Computed properties of AgCuZn2 (Pmmn)

AgCuZn2 was modelled from PdCuZn2 (Pmmn) by replacing Pd by Ag.

How was it computed?
The geometry is from r2SCAN (our DFT code, 500 eV cutoff) under symmetry constraints. Values from the hybrid HSE06 (our DFT code) and PBEsol (our DFT code) follow a separate relaxation.

Computing times, on virtual CPUs of a shared AMD EPYC server
Method | k-points | One run
r2SCAN (our DFT code) | 9×7×8 | 78 s on 1 CPU
PBEsol (our DFT code) | 9×7×8 | 58 s on 1 CPU
r2SCAN+SOC (our DFT code) | 9×7×8 | 1.7 min on 2 CPUs
HSE06 (our DFT code) | 7×6×7 | 77 s on 6 CPUs
One run is the wall time to compute the 8-atom cell from scratch, at fixed geometry with those k-points, plus any analysis of its bands, orbitals and charges, which differs between methods.

The resistivity is only the part that phonons cause in a perfect, ordered crystal, by the Boltzmann equation with harmonic phonons and no thermal expansion. In tests, half of 74 compounds measured 1.1 to 2 times r2SCAN's value, or 1.2 to 2.1 times PBEsol's, in part from their defects. A quarter measured more, carbides often several times as much, and a few about a third less than was computed. The mean over directions is the inverse of the mean conductivity, and is near a polycrystal's value. HSE06 tends to make a metal's bands too wide and its moments too large, so a GGA is often nearer to measurement.

Where are the atoms?
The crystal is orthorhombic (Pmmn). Its primitive cell in POSCAR format:
AgCuZn2
1.0
4.3458 0 0
0 5.4615 0
0 0 4.7381
Cu Zn Ag
2 4 2
Direct
0.5 0 0.1989
0 0.5 0.8011
0.5 0.7485 0.6668
0 0.7515 0.3332
0.5 0.2515 0.6668
0 0.2485 0.3332
0.5 0.5 0.1537
0 0 0.8463

What does the calculation predict?
Property | Method and value
Formation energy (eV/atom) | r2SCAN gives −0.029, HSE06 gives −0.062, PBEsol gives −0.051
Volume per atom (Å³) | r2SCAN gives 14.06, HSE06 gives 14.60, PBEsol gives 13.79
Resistivity from phonons at 300 K (mean over directions), in μΩ cm | r2SCAN gives 6.35, PBEsol gives 5.81
Bulk modulus (GPa) | PBEsol gives 122

It has no band gap in r2SCAN. It has none in HSE06 either. VdW-DF2 in the program VASP disagrees on the volume per atom, giving 16.77 Å³.

What is known of its stability?
At 0 K, r2SCAN finds no imaginary vibration in a supercell of 144 atoms.